Relaxed structures: LaIrNi2

In LaIrNi2, one Ir atom in 8 was replaced by Mn, Fe or Ag. All runs used one cell of 32 atoms, in which the atoms and the lattice relaxed.

LaIrNi2 (R3m), relaxed in HSE12s:
{"group": "R3m", "cell": {"a": 4.224, "c": 14.362}, "sites": [["Ir", "3a", 0, 0, 0.1893], ["La", "3a", 0, 0, 0.9993], ["Ni", "3a", 0, 0, 0.5118], ["Ni", "3a", 0, 0, 0.8157]]}

LaIrNi2 (R3m), relaxed in HSE06:
{"group": "R3m", "cell": {"a": 4.237, "c": 14.414}, "sites": [["Ir", "3a", 0, 0, 0.1874], ["La", "3a", 0, 0, 0.9994], ["Ni", "3a", 0, 0, 0.5119], ["Ni", "3a", 0, 0, 0.8174]]}

Mn substituting for Ir in LaIrNi2 (R3m), 1 in 8, spin-polarized, relaxed in r2SCAN:
{"group": "R3m", "cell": {"a": 8.448, "c": 29.22}, "sites": [["Ir", "3a", 0, 0, 0.5938], ["Ir", "9b", 0.0003, 0.5001, 0.0939], ["Ir", "9b", 0.0004, 0.5002, 0.5936], ["La", "3a", 0, 0, 0.5007], ["La", "3a", 0, 0, 0.9993], ["La", "9b", 0.0002, 0.5001, 0.0003], ["La", "9b", 0.007, 0.5035, 0.4999], ["Mn", "3a", 0, 0, 0.0963], ["Ni", "3a", 0, 0, 0.2563], ["Ni", "3a", 0, 0, 0.4103], ["Ni", "3a", 0, 0, 0.7544], ["Ni", "3a", 0, 0, 0.9084], ["Ni", "9b", 0.0001, 0.5001, 0.2555], ["Ni", "9b", 0.0004, 0.5002, 0.9094], ["Ni", "9b", 0.0015, 0.5007, 0.7539], ["Ni", "9b", 0.1682, 0.3365, 0.7416]]}

Mn substituting for Ir in LaIrNi2 (R3m), 1 in 8, spin-polarized, relaxed in PBEsol:
{"group": "R3m", "cell": {"a": 8.372, "c": 28.883}, "sites": [["Ir", "3a", 0, 0, 0.4048], ["Ir", "9b", 0, 0.5, 0.9053], ["Ir", "9b", 0.1667, 0.3333, 0.7387], ["La", "3a", 0, 0, 0.4991], ["La", "3a", 0, 0, 0.9998], ["La", "9b", 0.0002, 0.5001, 0.9997], ["La", "9b", 0.1688, 0.3376, 0.8334], ["Mn", "3a", 0, 0, 0.9065], ["Ni", "3a", 0, 0, 0.0925], ["Ni", "3a", 0, 0, 0.2459], ["Ni", "3a", 0, 0, 0.5909], ["Ni", "3a", 0, 0, 0.7442], ["Ni", "9b", 0.0062, 0.5031, 0.5923], ["Ni", "9b", 0.1667, 0.3334, 0.0775], ["Ni", "9b", 0.1667, 0.3334, 0.4257], ["Ni", "9b", 0.1691, 0.3383, 0.578]]}

Fe substituting for Ir in LaIrNi2 (R3m), 1 in 8, spin-polarized, relaxed in r2SCAN:
{"group": "R3m", "cell": {"a": 8.444, "c": 29.164}, "sites": [["Fe", "3a", 0, 0, 0.9055], ["Ir", "3a", 0, 0, 0.4057], ["Ir", "9b", 0, 0.5, 0.4068], ["Ir", "9b", 0.1667, 0.3335, 0.2394], ["La", "3a", 0, 0, 0.4989], ["La", "3a", 0, 0, 0.9999], ["La", "9b", 0.0006, 0.5003, 0.9995], ["La", "9b", 0.17, 0.34, 0.8339], ["Ni", "3a", 0, 0, 0.0915], ["Ni", "3a", 0, 0, 0.2464], ["Ni", "3a", 0, 0, 0.589], ["Ni", "3a", 0, 0, 0.7443], ["Ni", "9b", 0.0001, 0.5, 0.7444], ["Ni", "9b", 0.0048, 0.5024, 0.5916], ["Ni", "9b", 0.1668, 0.3336, 0.4241], ["Ni", "9b", 0.1692, 0.3383, 0.5786]]}

Fe substituting for Ir in LaIrNi2 (R3m), 1 in 8, spin-polarized, relaxed in PBEsol:
{"group": "R3m", "cell": {"a": 8.368, "c": 28.84}, "sites": [["Fe", "3a", 0, 0, 0.9068], ["Ir", "3a", 0, 0, 0.4046], ["Ir", "9b", 0.0001, 0.5001, 0.4055], ["Ir", "9b", 0.1668, 0.3335, 0.2382], ["La", "3a", 0, 0, 0.4991], ["La", "3a", 0, 0, 0.9989], ["La", "9b", 0.0001, 0.5001, 0.9995], ["La", "9b", 0.1688, 0.3375, 0.8337], ["Ni", "3a", 0, 0, 0.0923], ["Ni", "3a", 0, 0, 0.2463], ["Ni", "3a", 0, 0, 0.591], ["Ni", "3a", 0, 0, 0.7445], ["Ni", "9b", 0, 0.5, 0.7441], ["Ni", "9b", 0.0061, 0.503, 0.5925], ["Ni", "9b", 0.1667, 0.3334, 0.4257], ["Ni", "9b", 0.1695, 0.339, 0.5783]]}

Ag substituting for Ir in LaIrNi2 (R3m), 1 in 8, relaxed in r2SCAN:
{"group": "R3m", "cell": {"a": 8.476, "c": 29.115}, "sites": [["Ag", "3a", 0, 0, 0.1055], ["Ir", "3a", 0, 0, 0.5928], ["Ir", "9b", 0, 0.5, 0.5934], ["Ir", "9b", 0.0003, 0.5002, 0.0943], ["La", "3a", 0, 0, 0.0028], ["La", "3a", 0, 0, 0.4999], ["La", "9b", 0.0166, 0.5083, 0.5002], ["La", "9b", 0.1667, 0.3334, 0.3335], ["Ni", "3a", 0, 0, 0.2547], ["Ni", "3a", 0, 0, 0.4088], ["Ni", "3a", 0, 0, 0.7542], ["Ni", "3a", 0, 0, 0.9101], ["Ni", "9b", 0.0003, 0.5002, 0.9093], ["Ni", "9b", 0.003, 0.5015, 0.4073], ["Ni", "9b", 0.1667, 0.3334, 0.589], ["Ni", "9b", 0.1694, 0.3388, 0.0848]]}

Ag substituting for Ir in LaIrNi2 (R3m), 1 in 8, relaxed in PBEsol:
{"group": "R3m", "cell": {"a": 8.41, "c": 28.802}, "sites": [["Ag", "3a", 0, 0, 0.8937], ["Ir", "3a", 0, 0, 0.4061], ["Ir", "9b", 0, 0.5, 0.9049], ["Ir", "9b", 0.0001, 0.5001, 0.4053], ["La", "3a", 0, 0, 0.4999], ["La", "3a", 0, 0, 0.9969], ["La", "9b", 0, 0.5, 0.9999], ["La", "9b", 0.1754, 0.3508, 0.8329], ["Ni", "3a", 0, 0, 0.0911], ["Ni", "3a", 0, 0, 0.2464], ["Ni", "3a", 0, 0, 0.592], ["Ni", "3a", 0, 0, 0.7454], ["Ni", "9b", 0, 0.5, 0.7441], ["Ni", "9b", 0.0051, 0.5026, 0.2484], ["Ni", "9b", 0.1668, 0.3336, 0.4255], ["Ni", "9b", 0.1676, 0.3352, 0.9268]]}

Ag substituting for Ir in LaIrNi2 (R3m), 1 in 8, relaxed in HSE12s:
{"group": "R3m", "cell": {"a": 8.464, "c": 28.702}, "sites": [["Ag", "3a", 0, 0, 0.8923], ["Ir", "3a", 0, 0, 0.4062], ["Ir", "9b", 0.0001, 0.5001, 0.4053], ["Ir", "9b", 0.1673, 0.3347, 0.2375], ["La", "3a", 0, 0, 0.5006], ["La", "3a", 0, 0, 0.9975], ["La", "9b", 0.1667, 0.3334, 0.3331], ["La", "9b", 0.177, 0.3541, 0.833], ["Ni", "3a", 0, 0, 0.0909], ["Ni", "3a", 0, 0, 0.2435], ["Ni", "3a", 0, 0, 0.5936], ["Ni", "3a", 0, 0, 0.7447], ["Ni", "9b", 0, 0.5, 0.7442], ["Ni", "9b", 0.0046, 0.5023, 0.2494], ["Ni", "9b", 0.1668, 0.3336, 0.4247], ["Ni", "9b", 0.1684, 0.3368, 0.9282]]}

Ag substituting for Ir in LaIrNi2 (R3m), 1 in 8, relaxed in HSE06:
{"group": "R3m", "cell": {"a": 8.49, "c": 28.78}, "sites": [["Ag", "3a", 0, 0, 0.8938], ["Ir", "3a", 0, 0, 0.407], ["Ir", "9b", 0.0001, 0.5001, 0.4064], ["Ir", "9b", 0.1672, 0.3344, 0.2384], ["La", "3a", 0, 0, 0.5004], ["La", "3a", 0, 0, 0.9975], ["La", "9b", 0.1668, 0.3335, 0.3332], ["La", "9b", 0.1763, 0.3526, 0.8334], ["Ni", "3a", 0, 0, 0.0901], ["Ni", "3a", 0, 0, 0.2445], ["Ni", "3a", 0, 0, 0.5924], ["Ni", "3a", 0, 0, 0.7448], ["Ni", "9b", 0, 0.5, 0.744], ["Ni", "9b", 0.0058, 0.5029, 0.2482], ["Ni", "9b", 0.1668, 0.3336, 0.4241], ["Ni", "9b", 0.1687, 0.3373, 0.9273]]}
